Relaxed structures: Ga2NBr

In Ga2NBr, every Ga atom was replaced by Al or In. Each began in the structure of Ga2NBr, and the atoms and the lattice relaxed within its symmetry.

Ga2NBr (P-6m2), unstable to distortion according to a learned potential, relaxed in rVV10 (our DFT code):
{"group": "P-6m2", "cell": {"a": 3.338, "c": 18.112}, "sites": [["Br", "2i", "2/3", "1/3", 0.2889], ["Ga", "2g", 0, 0, 0.3938], ["Ga", "2i", "2/3", "1/3", 0.1067], ["N", "2g", 0, 0, 0.1064]]}

Ga2NBr (P-6m2), unstable to distortion according to a learned potential, relaxed in LDA (CP2K):
{"group": "P-6m2", "cell": {"a": 3.257, "c": 17.673}, "sites": [["Br", "2i", "2/3", "1/3", 0.2894], ["Ga", "2g", 0, 0, 0.3937], ["Ga", "2i", "2/3", "1/3", 0.1102], ["N", "2g", 0, 0, 0.1096]]}

Al2NBr (P-6m2), unstable to distortion according to a learned potential, relaxed in rVV10 (our DFT code):
{"group": "P-6m2", "cell": {"a": 3.229, "c": 18.389}, "sites": [["Al", "2g", 0, 0, 0.3925], ["Al", "2i", "2/3", "1/3", 0.1103], ["Br", "2i", "2/3", "1/3", 0.2896], ["N", "2g", 0, 0, 0.1101]]}

Al2NBr (P-6m2), unstable to distortion according to a learned potential, relaxed in LDA (CP2K):
{"group": "P-6m2", "cell": {"a": 3.16, "c": 17.001}, "sites": [["Al", "2g", 0, 0, 0.4045], ["Al", "2i", "2/3", "1/3", 0.1151], ["Br", "2i", "2/3", "1/3", 0.2949], ["N", "2g", 0, 0, 0.114]]}

In2NBr (P-6m2), unstable to distortion according to a learned potential, relaxed in rVV10 (our DFT code):
{"group": "P-6m2", "cell": {"a": 3.663, "c": 18.319}, "sites": [["Br", "2i", "2/3", "1/3", 0.2818], ["In", "2g", 0, 0, 0.3934], ["In", "2i", "2/3", "1/3", 0.1059], ["N", "2g", 0, 0, 0.1019]]}

In2NBr (P-6m2), unstable to distortion according to a learned potential, relaxed in LDA (CP2K):
{"group": "P-6m2", "cell": {"a": 3.572, "c": 17.881}, "sites": [["Br", "2i", "2/3", "1/3", 0.2831], ["In", "2g", 0, 0, 0.3941], ["In", "2i", "2/3", "1/3", 0.1087], ["N", "2g", 0, 0, 0.1051]]}

Al2NBr (P-6m2), held on the lattice of Ga2NBr, relaxed in r2SCAN+rVV10 (our DFT code):
{"group": "P-6m2", "cell": {"a": 3.277, "c": 18.109}, "sites": [["Al", "2g", 0, 0, 0.3925], ["Al", "2i", "2/3", "1/3", 0.1117], ["Br", "2i", "2/3", "1/3", 0.2909], ["N", "2g", 0, 0, 0.1115]]}

Al2NBr (P-6m2), held on the lattice of Ga2NBr, relaxed in rVV10 (our DFT code):
{"group": "P-6m2", "cell": {"a": 3.338, "c": 18.104}, "sites": [["Al", "2g", 0, 0, 0.391], ["Al", "2i", "2/3", "1/3", 0.1093], ["Br", "2i", "2/3", "1/3", 0.2875], ["N", "2g", 0, 0, 0.1089]]}

Al2NBr (P-6m2), held on the lattice of Ga2NBr, relaxed in LDA (CP2K):
{"group": "P-6m2", "cell": {"a": 3.257, "c": 17.673}, "sites": [["Al", "2g", 0, 0, 0.3971], ["Al", "2i", "2/3", "1/3", 0.1182], ["Br", "2i", "2/3", "1/3", 0.293], ["N", "2g", 0, 0, 0.1174]]}
